Relaxed structures: LaTe3

Sheets with different numbers of (010) layers were taken from layered LaTe3, stacked as in the bulk. Each sheet stands free in vacuum, and its atoms and in-plane lattice relaxed.

LaTe3 (Cmcm), relaxed in vdW-DF-C09 (SIESTA):
{"group": "Cmcm", "cell": {"a": 4.423, "b": 25.896, "c": 4.42}, "sites": [["La", "4c", 0, 0.168, 0.75], ["Te", "4c", 0, 0.0676, 0.25], ["Te", "4c", 0, 0.2965, 0.75], ["Te", "4c", 0, 0.4321, 0.25]]}

A sheet of LaTe3 (Cmcm), 1 layer, relaxed in vdW-DF-C09 (SIESTA):
8
Lattice="4.4235 0 0 0 4.4235 0 0 0 22.4325" pbc="T T F"
Te 0 1.106 6.499
Te 2.212 3.318 6.499
La 0 3.318 9.095
Te 2.212 1.106 10.017
Te 0 3.318 12.416
La 2.212 1.106 13.337
Te 0 1.106 15.934
Te 2.212 3.318 15.934

A sheet of LaTe3 (Cmcm), 2 layers, relaxed in vdW-DF-C09 (SIESTA):
16
Lattice="4.4243 0 0 0 4.4247 0 0 0 35.4379" pbc="T T F"
Te 0 1.106 6.533
Te 2.212 3.319 6.532
La 0 3.319 9.125
Te 2.212 1.106 10.046
Te 0 3.319 12.448
La 2.212 1.106 13.371
Te 0 1.106 15.962
Te 2.212 3.319 15.969
Te 2.212 1.106 19.469
Te 0 3.319 19.476
La 2.212 3.319 22.067
Te 0 1.106 22.99
Te 2.212 3.319 25.392
La 0 1.106 26.312
Te 2.212 1.106 28.905
Te 0 3.319 28.905
